Relaxed structures: SrPbRu2O6

Biaxial strain was applied to SrPbRu2O6 in the (110) plane. Positive strain is tensile. The atoms and the rest of the lattice relaxed, so that the only stress is the imposed one.

SrPbRu2O6 (I-42m), -1% biaxial strain in the (110) plane, spin-polarized, relaxed in PBEsol (Quantum ESPRESSO):
{"group": "Fmm2", "cell": {"a": 7.697, "b": 7.848, "c": 7.854}, "sites": [["O", "8b", 0.25, 0.25, 0.0001], ["O", "8c", 0, 0.2007, 0.7491], ["O", "8d", 0.2001, 0, 0.2519], ["Pb", "4a", 0, 0, 0.4983], ["Ru", "8b", 0.25, 0.25, 0.25], ["Sr", "4a", 0, 0, 0.9993]]}

SrPbRu2O6 (I-42m), -0.5% biaxial strain in the (110) plane, spin-polarized, relaxed in PBEsol (Quantum ESPRESSO):
{"group": "Fmm2", "cell": {"a": 7.736, "b": 7.809, "c": 7.894}, "sites": [["O", "8b", 0.25, 0.25, 0.4999], ["O", "8c", 0, 0.2004, 0.2511], ["O", "8d", 0.2003, 0, 0.7484], ["Pb", "4a", 0, 0, 0.5008], ["Ru", "8b", 0.25, 0.25, 0.25], ["Sr", "4a", 0, 0, 0.0003]]}

SrPbRu2O6 (I-42m), +0.5% biaxial strain in the (110) plane, spin-polarized, relaxed in PBEsol (Quantum ESPRESSO):
{"group": "Fmm2", "cell": {"a": 7.742, "b": 7.813, "c": 7.973}, "sites": [["O", "8b", 0.25, 0.25, 0.0001], ["O", "8c", 0, 0.2001, 0.7489], ["O", "8d", 0.2001, 0, 0.2515], ["Pb", "4a", 0, 0, 0.4993], ["Ru", "8b", 0.25, 0.25, 0.25], ["Sr", "4a", 0, 0, 0.9997]]}

SrPbRu2O6 (I-42m), +1% biaxial strain in the (110) plane, spin-polarized, relaxed in PBEsol (Quantum ESPRESSO):
{"group": "Fmm2", "cell": {"a": 7.711, "b": 7.852, "c": 8.013}, "sites": [["O", "8b", 0.25, 0.25, 0.0001], ["O", "8c", 0, 0.1998, 0.7492], ["O", "8d", 0.1998, 0, 0.2517], ["Pb", "4a", 0, 0, 0.4985], ["Ru", "8b", 0.25, 0.25, 0.25], ["Sr", "4a", 0, 0, 0.9994]]}

SrPbRu2O6 (I-42m), +1% biaxial strain in the (110) plane, other dimensions held, spin-polarized, relaxed in PBEsol (Quantum ESPRESSO):
{"group": "Fmm2", "cell": {"a": 7.775, "b": 7.852, "c": 8.013}, "sites": [["O", "8b", 0.25, 0.25, 0.0001], ["O", "8c", 0, 0.2009, 0.7489], ["O", "8d", 0.2008, 0, 0.2516], ["Pb", "4a", 0, 0, 0.4991], ["Ru", "8b", 0.25, 0.25, 0.25], ["Sr", "4a", 0, 0, 0.9996]]}
